Crystal record: Y2MnO4 (Cmce)

The starting structure is that of La2NiO4 (Cmce), with Ni replaced by Mn, and La replaced by Y.

Method
VASP relaxed the atoms and the lattice in PBE+U, with PBE PAW potentials (O, Mn_pv, Y_sv), a 520 eV cutoff, Gaussian smearing of 0.05 eV, U = 3.9 eV on Mn d and 4×4×2 k-points along the computed cell's own vectors. r2SCAN was run once at that geometry, with no U, from the same starting spins. The spins are collinear and spin–orbit coupling is left out, so no moment has an orbital part. An atom's moment is the part within a sphere round it, so the atoms' moments needn't add up to the cell's. In a test, such moments on V to Ni lay typically 0.2 to 0.4 μB from measured ordered moments. In a test, a search of spin orders like the one below ended with antiparallel spins for three in four known antiferromagnets, and with parallel ones for seven in eight ferromagnets.

Computing times, on virtual CPUs of a shared Intel Xeon server
Method | k-points | Work | Runs | Total CPU time
PBE+U (VASP) | 4×4×2 | 1 cell of 28 atoms, relaxed | 8 | 4.5 h
r2SCAN (VASP) | 4×4×2 | 1 cell of 28 atoms, fixed geometry | 1 | 78 min
A total includes any relaxation, mostly from another method's geometry, and further runs for band edges, spin states, other properties or references, whose cells and meshes can differ.

A machine-learned potential finds that the relaxed structure, once disturbed, distorts and gains about 125 meV per atom or more. The PBE+U formation energy is against the pure elements, each relaxed by the same method but with no U on Mn. It includes the fitted corrections of Wang et al. (2021) that the Materials Project uses: −0.687 eV for each O and −1.668 eV for each Mn. In a test on known compounds, such values lay typically 0.05 eV per atom from measured enthalpies, and over 0.18 in one case of ten. It doesn't show whether the crystal is stable against other compounds.

Structure
The crystal is orthorhombic (Cmce). Its 28-atom cell in extended XYZ format, in Å:
28
Lattice="5.6519 0 0 0 0 5.7145 0 -11.9578 0" pbc="T T T"
O 1.413 -11.315 1.429
O 1.413 -0.643 4.286
O 4.239 -0.643 4.286
O 4.239 -11.315 1.429
O 2.826 -8.182 0.728
O 2.826 -2.204 2.129
O 2.826 -3.775 4.986
O 2.826 -9.754 3.586
O 4.239 -5.336 1.429
O 4.239 -6.621 4.286
O 1.413 -6.621 4.286
O 1.413 -5.336 1.429
O 0 -2.204 0.728
O 0 -8.182 2.129
O 0 -9.754 4.986
O 0 -3.775 3.586
Mn 0 0 0
Mn 2.826 0 2.857
Mn 2.826 -5.979 0
Mn 0 -5.979 2.857
Y 2.826 -10.189 0.05
Y 2.826 -4.21 2.807
Y 2.826 -1.769 5.665
Y 2.826 -7.748 2.907
Y 0 -4.21 0.05
Y 0 -10.189 2.807
Y 0 -7.748 5.665
Y 0 -1.769 2.907

Spin moments in μB, in the same order of atoms:
PBE+U: 0.00 0.00 0.00 0.00 −0.02 −0.02 −0.02 −0.02 0.00 0.00 0.00 0.00 0.02 0.02 0.02 0.02 4.54 −4.54 −4.54 4.54 −0.01 −0.01 −0.01 −0.01 0.01 0.01 0.01 0.01
r2SCAN: 0.00 0.00 0.00 0.00 −0.03 −0.03 −0.03 −0.03 0.00 0.00 0.00 0.00 0.03 0.03 0.03 0.03 4.43 −4.43 −4.43 4.43 −0.01 −0.01 −0.01 −0.01 0.01 0.01 0.01 0.01

Results
Property | Method and value
Net spin moment of the 28-atom cell | PBE+U gives 0.00 μB, r2SCAN gives 0.00 μB
Formation energy | PBE+U gives −3.228 eV/atom
Volume | PBE+U gives 13.79 Å³ per atom

In PBE+U the state given has antiparallel spins that cancel, and a gap at the computed k-points. Its spins started with sizes of 5 μB on Mn. The cell was doubled to hold this order. The crystal was first relaxed from a start with parallel spins, and two other patterns of signs were then tried at that geometry. The lower lay 35 meV per atom of Mn below the first state, so it was relaxed in its turn and is the one given. The first had parallel spins, with a net moment of 20.00 μB for this cell. An order that wasn't tried may lie lower. The relaxation kept the symmetry of the atoms and their starting spins. Any distortions of under 0.02 Å were then averaged out.